Relaxed structures: Sc3Au2CuZn3

Films of Sc3Au2CuZn3 with (10-10) faces were cut to different thicknesses. Each has the bulk's composition, and bare surfaces. Indices refer to the conventional cell of the ordered crystal (P-62m). The in-plane lattice was held at the bulk's, and all atoms relaxed.

Sc3Au2CuZn3 (P-62m), relaxed in PBEsol:
{"group": "P-62m", "cell": {"a": 7.016, "c": 3.596}, "sites": [["Au", "2c", "1/3", "2/3", 0], ["Cu", "1b", 0, 0, 0.5], ["Sc", "3g", 0, 0.6002, 0.5], ["Zn", "3f", 0, 0.2442, 0]]}

The (10-10) surface of Sc3Au2CuZn3 (P-62m), 6.1 Å film, relaxed in r2SCAN:
9
Lattice="7.0528 0 0 0 3.6354 0 0 0 17.8732" pbc="T T F"
Sc 2.098 0 6.725
Au 6.997 1.818 6.934
Zn 4.391 1.818 7.403
Cu 3.581 0 8.937
Sc 6.365 0 8.937
Zn 1.871 1.818 8.937
Zn 4.391 1.818 10.47
Au 6.997 1.818 10.94
Sc 2.098 0 11.148

The (10-10) surface of Sc3Au2CuZn3 (P-62m), 6.1 Å film, relaxed in PBEsol:
9
Lattice="7.0152 0 0 0 3.5965 0 0 0 17.8732" pbc="T T F"
Sc 2.081 0 6.732
Au 6.964 1.798 6.934
Zn 4.382 1.798 7.415
Cu 3.545 0 8.937
Sc 6.35 0 8.937
Zn 1.834 1.798 8.937
Zn 4.382 1.798 10.458
Au 6.964 1.798 10.939
Sc 2.081 0 11.141

The (10-10) surface of Sc3Au2CuZn3 (P-62m), 12.2 Å film, relaxed in r2SCAN:
18
Lattice="7.0528 0 0 0 3.6354 0 0 0 23.949" pbc="T T F"
Sc 2.122 0 6.715
Au 7.006 1.818 6.844
Zn 4.38 1.818 7.456
Sc 6.376 0 8.86
Cu 3.547 0 8.968
Zn 1.842 1.818 8.989
Zn 4.39 1.818 10.447
Au 7.03 1.818 10.921
Sc 2.098 0 11.369
Sc 5.625 0 12.58
Au 3.503 1.818 13.028
Zn 0.863 1.818 13.502
Cu 0.021 0 14.981
Zn 5.368 1.818 14.96
Sc 2.85 0 15.089
Zn 0.853 1.818 16.493
Au 3.479 1.818 17.105
Sc 5.649 0 17.234

The (10-10) surface of Sc3Au2CuZn3 (P-62m), 12.2 Å film, relaxed in PBEsol:
18
Lattice="7.0152 0 0 0 3.5965 0 0 0 23.949" pbc="T T F"
Sc 2.106 0 6.743
Au 6.976 1.798 6.871
Zn 4.376 1.798 7.471
Sc 6.346 0 8.877
Cu 3.521 0 8.978
Zn 1.808 1.798 8.994
Zn 4.371 1.798 10.463
Au 6.99 1.798 10.933
Sc 2.088 0 11.365
Sc 5.596 0 12.584
Au 3.483 1.798 13.016
Zn 0.863 1.798 13.486
Cu 0.014 0 14.971
Zn 5.315 1.798 14.955
Sc 2.838 0 15.072
Zn 0.869 1.798 16.478
Au 3.469 1.798 17.078
Sc 5.614 0 17.206

The (10-10) surface of Sc3Au2CuZn3 (P-62m), 18.2 Å film, relaxed in r2SCAN:
27
Lattice="7.0528 0 0 0 3.6354 0 0 0 30.0248" pbc="T T F"
Sc 2.121 0 6.706
Au 6.994 1.818 6.819
Zn 4.37 1.818 7.45
Sc 6.377 0 8.838
Cu 3.534 0 8.965
Zn 1.832 1.818 8.974
Zn 4.402 1.818 10.418
Au 7.031 1.818 10.905
Sc 2.074 0 11.388
Sc 5.658 0 12.577
Au 3.531 1.818 12.984
Zn 0.851 1.818 13.517
Cu 0.026 0 15.012
Sc 2.85 0 15.012
Zn 5.366 1.818 15.012
Zn 0.851 1.818 16.508
Au 3.531 1.818 17.041
Sc 5.658 0 17.448
Sc 2.074 0 18.636
Au 7.031 1.818 19.12
Zn 4.402 1.818 19.607
Cu 3.534 0 21.06
Zn 1.832 1.818 21.051
Sc 6.377 0 21.187
Zn 4.37 1.818 22.575
Au 6.994 1.818 23.205
Sc 2.121 0 23.319

The (10-10) surface of Sc3Au2CuZn3 (P-62m), 18.2 Å film, relaxed in PBEsol:
27
Lattice="7.0152 0 0 0 3.5965 0 0 0 30.0248" pbc="T T F"
Sc 2.107 0 6.754
Au 6.97 1.798 6.865
Zn 4.371 1.798 7.484
Sc 6.349 0 8.872
Cu 3.513 0 8.992
Zn 1.802 1.798 8.997
Zn 4.384 1.798 10.455
Au 6.995 1.798 10.934
Sc 2.068 0 11.397
Sc 5.625 0 12.598
Au 3.506 1.798 12.995
Zn 0.85 1.798 13.513
Cu 0.016 0 15.012
Sc 2.818 0 15.012
Zn 5.314 1.798 15.012
Zn 0.85 1.798 16.512
Au 3.506 1.798 17.03
Sc 5.625 0 17.427
Sc 2.068 0 18.628
Au 6.995 1.798 19.091
Zn 4.384 1.798 19.57
Cu 3.513 0 21.033
Zn 1.802 1.798 21.028
Sc 6.349 0 21.152
Zn 4.371 1.798 22.541
Au 6.97 1.798 23.16
Sc 2.107 0 23.271
